Relaxed structures: Pt6Cu5Sb

Films of Pt6Cu5Sb with (001) faces were cut to different thicknesses. Each has the bulk's composition, and bare surfaces. Indices refer to the conventional cell of the ordered crystal (Immm). The in-plane lattice was held at the bulk's, and all atoms relaxed.

Pt6Cu5Sb (Immm), relaxed in PBEsol:
{"group": "Immm", "cell": {"a": 3.966, "b": 7.105, "c": 11.866}, "sites": [["Cu", "2b", 0, 0.5, 0.5], ["Cu", "4i", 0, 0, 0.1688], ["Cu", "4j", 0, 0.5, 0.1744], ["Pt", "4g", 0, 0.2399, 0], ["Pt", "8l", 0, 0.2523, 0.3319], ["Sb", "2c", 0, 0, 0.5]]}

The (001) surface of Pt6Cu5Sb (Immm), 5.9 Å film, relaxed in r2SCAN:
12
Lattice="7.1251 0 0 0 3.9924 0 0 0 17.1396" pbc="T T F"
Cu 0 1.996 6.445
Pt 1.823 0 6.649
Pt 5.302 0 6.649
Cu 3.563 1.996 6.583
Sb 0 0 8.57
Cu 3.563 0 8.57
Pt 1.828 1.996 8.57
Pt 5.297 1.996 8.57
Pt 1.823 0 10.491
Pt 5.302 0 10.491
Cu 3.563 1.996 10.557
Cu 0 1.996 10.695

The (001) surface of Pt6Cu5Sb (Immm), 5.9 Å film, relaxed in PBEsol:
12
Lattice="7.1051 0 0 0 3.9665 0 0 0 17.1396" pbc="T T F"
Cu 0 1.983 6.473
Cu 3.553 1.983 6.576
Pt 1.828 0 6.661
Pt 5.278 0 6.661
Sb 0 0 8.57
Cu 3.553 0 8.57
Pt 1.843 1.983 8.57
Pt 5.262 1.983 8.57
Pt 1.828 0 10.478
Pt 5.278 0 10.478
Cu 3.553 1.983 10.564
Cu 0 1.983 10.666

The (001) surface of Pt6Cu5Sb (Immm), 11.9 Å film, relaxed in r2SCAN:
24
Lattice="7.1251 0 0 0 3.9924 0 0 0 23.0725" pbc="T T F"
Cu 0 1.996 6.455
Pt 1.899 0 6.639
Pt 5.226 0 6.639
Cu 3.563 1.996 6.582
Sb 0 0 8.478
Cu 3.563 0 8.637
Pt 1.824 1.996 8.569
Pt 5.301 1.996 8.569
Cu 3.563 1.996 10.548
Pt 1.75 0 10.563
Pt 5.375 0 10.563
Cu 0 1.996 10.68
Cu 3.563 0 12.393
Cu 0 0 12.525
Pt 1.812 1.996 12.51
Pt 5.313 1.996 12.51
Cu 0 1.996 14.436
Pt 1.739 0 14.504
Pt 5.386 0 14.504
Sb 3.563 1.996 14.594
Pt 1.663 1.996 16.434
Pt 5.462 1.996 16.434
Cu 0 0 16.491
Cu 3.563 0 16.618

The (001) surface of Pt6Cu5Sb (Immm), 11.9 Å film, relaxed in PBEsol:
24
Lattice="7.1051 0 0 0 3.9665 0 0 0 23.0725" pbc="T T F"
Cu 0 1.983 6.498
Cu 3.553 1.983 6.606
Pt 1.891 0 6.666
Pt 5.214 0 6.666
Sb 0 0 8.505
Cu 3.553 0 8.649
Pt 1.832 1.983 8.589
Pt 5.273 1.983 8.589
Pt 1.755 0 10.572
Pt 5.35 0 10.572
Cu 3.553 1.983 10.564
Cu 0 1.983 10.663
Cu 3.553 0 12.409
Cu 0 0 12.508
Pt 1.797 1.983 12.501
Pt 5.308 1.983 12.501
Cu 0 1.983 14.424
Pt 1.72 0 14.484
Pt 5.385 0 14.484
Sb 3.553 1.983 14.568
Pt 1.661 1.983 16.406
Pt 5.444 1.983 16.406
Cu 0 0 16.467
Cu 3.553 0 16.574

The (001) surface of Pt6Cu5Sb (Immm), 17.8 Å film, relaxed in r2SCAN:
36
Lattice="7.1251 0 0 0 3.9924 0 0 0 29.0054" pbc="T T F"
Cu 0 1.996 6.446
Pt 1.915 0 6.624
Pt 5.21 0 6.624
Cu 3.563 1.996 6.566
Sb 0 0 8.441
Cu 3.563 0 8.636
Pt 1.83 1.996 8.559
Pt 5.295 1.996 8.559
Pt 1.741 0 10.546
Pt 5.384 0 10.546
Cu 0 1.996 10.639
Cu 3.563 1.996 10.555
Cu 3.563 0 12.371
Cu 0 0 12.519
Pt 1.772 1.996 12.499
Pt 5.353 1.996 12.499
Pt 1.736 0 14.503
Pt 5.389 0 14.503
Cu 0 1.996 14.503
Sb 3.563 1.996 14.503
Cu 0 0 16.486
Pt 1.772 1.996 16.506
Pt 5.353 1.996 16.506
Cu 3.563 0 16.634
Cu 0 1.996 18.367
Pt 1.741 0 18.46
Pt 5.384 0 18.46
Cu 3.563 1.996 18.451
Cu 3.563 0 20.369
Pt 1.83 1.996 20.446
Pt 5.295 1.996 20.446
Sb 0 0 20.564
Pt 1.915 0 22.381
Pt 5.21 0 22.381
Cu 3.563 1.996 22.439
Cu 0 1.996 22.56

The (001) surface of Pt6Cu5Sb (Immm), 17.8 Å film, relaxed in PBEsol:
36
Lattice="7.1051 0 0 0 3.9665 0 0 0 29.0054" pbc="T T F"
Cu 0 1.983 6.507
Cu 3.553 1.983 6.608
Pt 1.905 0 6.67
Pt 5.2 0 6.67
Sb 0 0 8.489
Pt 1.838 1.983 8.596
Pt 5.267 1.983 8.596
Cu 3.553 0 8.664
Pt 1.747 0 10.573
Pt 5.358 0 10.573
Cu 0 1.983 10.643
Cu 3.553 1.983 10.588
Cu 3.553 0 12.406
Cu 0 0 12.523
Pt 1.759 1.983 12.509
Pt 5.346 1.983 12.509
Pt 1.721 0 14.503
Pt 5.384 0 14.503
Cu 0 1.983 14.503
Sb 3.553 1.983 14.503
Cu 0 0 16.482
Pt 1.759 1.983 16.497
Pt 5.346 1.983 16.497
Cu 3.553 0 16.6
Pt 1.747 0 18.432
Pt 5.358 0 18.432
Cu 0 1.983 18.362
Cu 3.553 1.983 18.417
Cu 3.553 0 20.341
Pt 1.838 1.983 20.409
Pt 5.267 1.983 20.409
Sb 0 0 20.517
Pt 1.905 0 22.336
Pt 5.2 0 22.336
Cu 3.553 1.983 22.397
Cu 0 1.983 22.498
